Relaxed structures: Cu2MoCl6

In Cu2MoCl6, every Mo atom was replaced by Ti, V, Cr or W. Each began in the structure of Cu2MoCl6, and the atoms and the lattice relaxed within its symmetry.

Cu2MoCl6 (R3), spin-polarized, relaxed in r2SCAN+D3(BJ) (VASP):
{"group": "R3", "cell": {"a": 6.248, "c": 17.315}, "sites": [["Cl", "9b", 0.0098, 0.315, 0.3214], ["Cl", "9b", 0.0133, 0.6528, 0.1515], ["Cu", "3a", 0, 0, 0.1507], ["Cu", "3a", 0, 0, 0.9917], ["Mo", "3a", 0, 0, 0.404]]}

Cu2MoCl6 (R3), spin-polarized, relaxed in rev-vdW-DF2 (VASP):
{"group": "R3", "cell": {"a": 6.263, "c": 17.362}, "sites": [["Cl", "9b", 0.0122, 0.3152, 0.3219], ["Cl", "9b", 0.0144, 0.6514, 0.1512], ["Cu", "3a", 0, 0, 0.15], ["Cu", "3a", 0, 0, 0.9921], ["Mo", "3a", 0, 0, 0.4039]]}

Cu2TiCl6 (R3), relaxed in r2SCAN+D3(BJ) (VASP):
{"group": "R3", "cell": {"a": 6.229, "c": 17.216}, "sites": [["Cl", "9b", 0.0313, 0.679, 0.1827], ["Cl", "9b", 0.032, 0.3576, 0.3445], ["Cu", "3a", 0, 0, 0.0077], ["Cu", "3a", 0, 0, 0.8495], ["Ti", "3a", 0, 0, 0.5959]]}

Cu2TiCl6 (R3), relaxed in rev-vdW-DF2 (VASP):
{"group": "R3", "cell": {"a": 6.246, "c": 17.347}, "sites": [["Cl", "9b", 0.0325, 0.6804, 0.1828], ["Cl", "9b", 0.033, 0.3561, 0.3443], ["Cu", "3a", 0, 0, 0.0078], ["Cu", "3a", 0, 0, 0.8498], ["Ti", "3a", 0, 0, 0.596]]}

Cu2VCl6 (R3), spin-polarized, relaxed in rev-vdW-DF2 (VASP):
{"group": "R3", "cell": {"a": 6.19, "c": 17.175}, "sites": [["Cl", "9b", 0.0122, 0.3104, 0.3228], ["Cl", "9b", 0.0159, 0.7014, 0.4831], ["Cu", "3a", 0, 0, 0.1527], ["Cu", "3a", 0, 0, 0.9908], ["V", "3a", 0, 0, 0.4038]]}

Cu2WCl6 (R3), relaxed in rev-vdW-DF2 (VASP):
{"group": "R3", "cell": {"a": 6.298, "c": 17.088}, "sites": [["Cl", "9b", 0.0112, 0.3124, 0.3227], ["Cl", "9b", 0.0146, 0.6985, 0.4836], ["Cu", "3a", 0, 0, 0.1488], ["Cu", "3a", 0, 0, 0.9934], ["W", "3a", 0, 0, 0.4039]]}

Cu2CrCl6 (R3), held on the lattice of Cu2MoCl6, spin-polarized, relaxed in r2SCAN+D3(BJ) (VASP):
{"group": "R3", "cell": {"a": 6.247, "c": 17.316}, "sites": [["Cl", "9b", 0.0028, 0.3038, 0.3219], ["Cl", "9b", 0.0085, 0.6981, 0.4832], ["Cr", "3a", 0, 0, 0.4036], ["Cu", "3a", 0, 0, 0.1526], ["Cu", "3a", 0, 0, 0.9938]]}

Cu2CrCl6 (R3), held on the lattice of Cu2MoCl6, spin-polarized, relaxed in rev-vdW-DF2 (VASP) (doubtful):
{"group": "R3", "cell": {"a": 6.263, "c": 17.362}, "sites": [["Cl", "9b", 0.035, 0.676, 0.1843], ["Cl", "9b", 0.0353, 0.3636, 0.3433], ["Cr", "3a", 0, 0, 0.5964], ["Cu", "3a", 0, 0, 0.0067], ["Cu", "3a", 0, 0, 0.849]]}
